Relaxed structures: MnFeNi14

One point defect at a time was put into MnFeNi14: Mn-on-Ni antisite (site 2 of 5); Ni vacancy (site 3 of 5). The perfect cell has 32 atoms. Its lattice was held, and the atoms relaxed.

MnFeNi14 (P4/mmm), spin-polarized, relaxed in r2SCAN:
{"group": "P4/mmm", "cell": {"a": 4.961, "c": 7.003}, "sites": [["Fe", "1c", 0.5, 0.5, 0], ["Mn", "1a", 0, 0, 0], ["Ni", "1b", 0, 0, 0.5], ["Ni", "1d", 0.5, 0.5, 0.5], ["Ni", "2e", 0, 0.5, 0.5], ["Ni", "2f", 0, 0.5, 0], ["Ni", "8r", 0.2515, 0.2515, 0.2533]]}

MnFeNi14 (P4/mmm), spin-polarized, relaxed in r2SCAN+rVV10:
{"group": "P4/mmm", "cell": {"a": 4.944, "c": 6.978}, "sites": [["Fe", "1c", 0.5, 0.5, 0], ["Mn", "1a", 0, 0, 0], ["Ni", "1b", 0, 0, 0.5], ["Ni", "1d", 0.5, 0.5, 0.5], ["Ni", "2e", 0, 0.5, 0.5], ["Ni", "2f", 0, 0.5, 0], ["Ni", "8r", 0.2515, 0.2515, 0.2533]]}

A neutral Mn-on-Ni antisite (site 2 of 5) in MnFeNi14 (P4/mmm), 32-atom cell, spin-polarized, relaxed in r2SCAN:
{"group": "I4/mmm", "cell": {"a": 7.016, "c": 14.006}, "sites": [["Fe", "4e", 0, 0, 0.252], ["Mn", "2b", 0, 0, 0.5], ["Mn", "4d", 0, 0.5, 0.25], ["Ni", "2a", 0, 0, 0], ["Ni", "4c", 0, 0.5, 0], ["Ni", "8f", 0.25, 0.25, 0.25], ["Ni", "8h", 0.2466, 0.2466, 0], ["Ni", "16n", 0, 0.2477, 0.1235], ["Ni", "16n", 0, 0.2518, 0.3758]]}

A neutral Mn-on-Ni antisite (site 2 of 5) in MnFeNi14 (P4/mmm), 32-atom cell, spin-polarized, relaxed in PBEsol:
{"group": "I4/mmm", "cell": {"a": 6.955, "c": 13.939}, "sites": [["Fe", "4e", 0, 0, 0.2511], ["Mn", "2b", 0, 0, 0.5], ["Mn", "4d", 0, 0.5, 0.25], ["Ni", "2a", 0, 0, 0], ["Ni", "4c", 0, 0.5, 0], ["Ni", "8f", 0.25, 0.25, 0.25], ["Ni", "8h", 0.248, 0.248, 0], ["Ni", "16n", 0, 0.2486, 0.1244], ["Ni", "16n", 0, 0.251, 0.3754]]}

A neutral Mn-on-Ni antisite (site 2 of 5) in MnFeNi14 (P4/mmm), 32-atom cell, spin-polarized, relaxed in r2SCAN+rVV10:
{"group": "I4/mmm", "cell": {"a": 6.991, "c": 13.956}, "sites": [["Fe", "4e", 0, 0, 0.2519], ["Mn", "2b", 0, 0, 0.5], ["Mn", "4d", 0, 0.5, 0.25], ["Ni", "2a", 0, 0, 0], ["Ni", "4c", 0, 0.5, 0], ["Ni", "8f", 0.25, 0.25, 0.25], ["Ni", "8h", 0.2467, 0.2467, 0], ["Ni", "16n", 0, 0.2478, 0.1235], ["Ni", "16n", 0, 0.2518, 0.3758]]}

A neutral Ni vacancy (site 3 of 5) in MnFeNi14 (P4/mmm), 32-atom cell, spin-polarized, relaxed in r2SCAN:
{"group": "Fmmm", "cell": {"a": 9.922, "b": 9.922, "c": 14.006}, "sites": [["Fe", "8c", 0, 0.25, 0.25], ["Mn", "8d", 0.25, 0, 0.25], ["Ni", "4b", 0, 0, 0.5], ["Ni", "8e", 0.25, 0.25, 0], ["Ni", "8f", 0.25, 0.25, 0.25], ["Ni", "8g", 0.2485, 0, 0], ["Ni", "8h", 0, 0.248, 0], ["Ni", "8i", 0, 0, 0.2491], ["Ni", "32p", 0.1239, 0.125, 0.1217], ["Ni", "32p", 0.1247, 0.1264, 0.3765]]}

A neutral Ni vacancy (site 3 of 5) in MnFeNi14 (P4/mmm), 32-atom cell, spin-polarized, relaxed in PBEsol:
{"group": "Fmmm", "cell": {"a": 9.836, "b": 9.836, "c": 13.939}, "sites": [["Fe", "8c", 0, 0.25, 0.25], ["Mn", "8d", 0.25, 0, 0.25], ["Ni", "4b", 0, 0, 0.5], ["Ni", "8e", 0.25, 0.25, 0], ["Ni", "8f", 0.25, 0.25, 0.25], ["Ni", "8g", 0.248, 0, 0], ["Ni", "8h", 0, 0.2477, 0], ["Ni", "8i", 0, 0, 0.2493], ["Ni", "32p", 0.1236, 0.1244, 0.1229], ["Ni", "32p", 0.125, 0.1259, 0.3757]]}

A neutral Ni vacancy (site 3 of 5) in MnFeNi14 (P4/mmm), 32-atom cell, spin-polarized, relaxed in r2SCAN+rVV10:
{"group": "Fmmm", "cell": {"a": 9.887, "b": 9.887, "c": 13.956}, "sites": [["Fe", "8c", 0, 0.25, 0.25], ["Mn", "8d", 0.25, 0, 0.25], ["Ni", "4b", 0, 0, 0.5], ["Ni", "8e", 0.25, 0.25, 0], ["Ni", "8f", 0.25, 0.25, 0.25], ["Ni", "8g", 0.2483, 0, 0], ["Ni", "8h", 0, 0.2479, 0], ["Ni", "8i", 0, 0, 0.2492], ["Ni", "32p", 0.1238, 0.1248, 0.1217], ["Ni", "32p", 0.1247, 0.1263, 0.3765]]}
